Y3Ir2AgIn3 (P-62m)

The starting structure is a calculated one from the Open Quantum Materials Database.

The geometry is from r2SCAN (VASP, 450 eV cutoff) under symmetry constraints. Values from PBEsol (Quantum ESPRESSO), the machine-learned potential PET-OMat-S and rMS-RPBEl (VASP) follow a separate relaxation.

Computing times, on virtual CPUs of a shared Intel Xeon server
Method | k-points | One run
r2SCAN (VASP) | 5×5×9 | not given
PBEsol (Quantum ESPRESSO) | 5×5×9 | 2 min on 8 CPUs
MS2 (VASP) | 5×5×9 | not given
rMS-RPBEl (VASP) | 5×5×9 | not given
PET-OMat-S | n/a | under 1 s on 1 CPU
One run is the wall time to compute the 9-atom cell from scratch, at fixed geometry with those k-points, plus any analysis of its bands, orbitals and charges, which differs between methods.

rMS-RPBEl is a regularised meta-GGA “made simple”, meant for molecules on metals. The density of states is a broadened average over interpolated bands, and can be 20% or more from the value at the Fermi level itself.

data_Y3Ir2AgIn3
_symmetry_space_group_name_H-M 'P-62m'
_symmetry_Int_Tables_number 189
_cell_length_a 7.661
_cell_length_b 7.661
_cell_length_c 3.853
_cell_angle_alpha 90
_cell_angle_beta 90
_cell_angle_gamma 120
loop_
_atom_site_label
_atom_site_fract_x
_atom_site_fract_y
_atom_site_fract_z
Y1 0 0.5874 0
Ag1 0 0 0
In1 0 0.2667 0.5
Ir1 0.3333 0.6667 0.5

At 0 K, PET-OMat-S finds no imaginary vibration in a supercell of 18 atoms.

Method | Formation energy (eV/atom) | Volume per atom (Å³) | Bulk modulus (GPa) | Density of states at E_F (states/eV per atom)
r2SCAN | −0.728 | 21.76 | n/a | 0.60
PBEsol | −0.638 | 21.07 | n/a | 0.64
PET-OMat-S | −0.621 | 22.11 | 90 | n/a
rMS-RPBEl | −0.636 | 21.81 | n/a | 0.64

It has no band gap in r2SCAN.